Relaxed structures: BaSrCaFeO6

The Sr and Ba atoms of BaSrCaFeO6 were arranged in different patterns on the sites that they share. All patterns used one cell of 20 atoms with 4 of these sites, and the atoms and the lattice relaxed.

BaSrCaFeO6 (I-4m2), spin-polarized, relaxed in r2SCAN:
{"group": "I-4m2", "cell": {"a": 5.755, "c": 8.144}, "sites": [["Ba", "2d", 0, 0.5, 0.75], ["Ca", "2a", 0, 0, 0], ["Fe", "2b", 0, 0, 0.5], ["O", "4e", 0, 0, 0.2748], ["O", "8g", 0.2252, 0.2252, 0.5], ["Sr", "2c", 0, 0.5, 0.25]]}

BaSrCaFeO6 (I-4m2), spin-polarized, relaxed in PBEsol:
{"group": "I-4m2", "cell": {"a": 5.717, "c": 8.09}, "sites": [["Ba", "2d", 0, 0.5, 0.75], ["Ca", "2a", 0, 0, 0], ["Fe", "2b", 0, 0, 0.5], ["O", "4e", 0, 0, 0.274], ["O", "8g", 0.226, 0.226, 0.5], ["Sr", "2c", 0, 0.5, 0.25]]}

BaSrCaFeO6 (P4/nmm), spin-polarized, relaxed in PBEsol:
{"group": "P4/nmm", "origin": 2, "cell": {"a": 5.714, "c": 8.079}, "sites": [["Ba", "2b", 0.25, 0.75, 0.5], ["Ca", "2c", 0.25, 0.25, 0.2504], ["Fe", "2c", 0.25, 0.25, 0.7551], ["O", "2c", 0.25, 0.25, 0.5282], ["O", "2c", 0.25, 0.25, 0.98], ["O", "8j", 0.0239, 0.0239, 0.7596], ["Sr", "2a", 0.25, 0.75, 0]]}
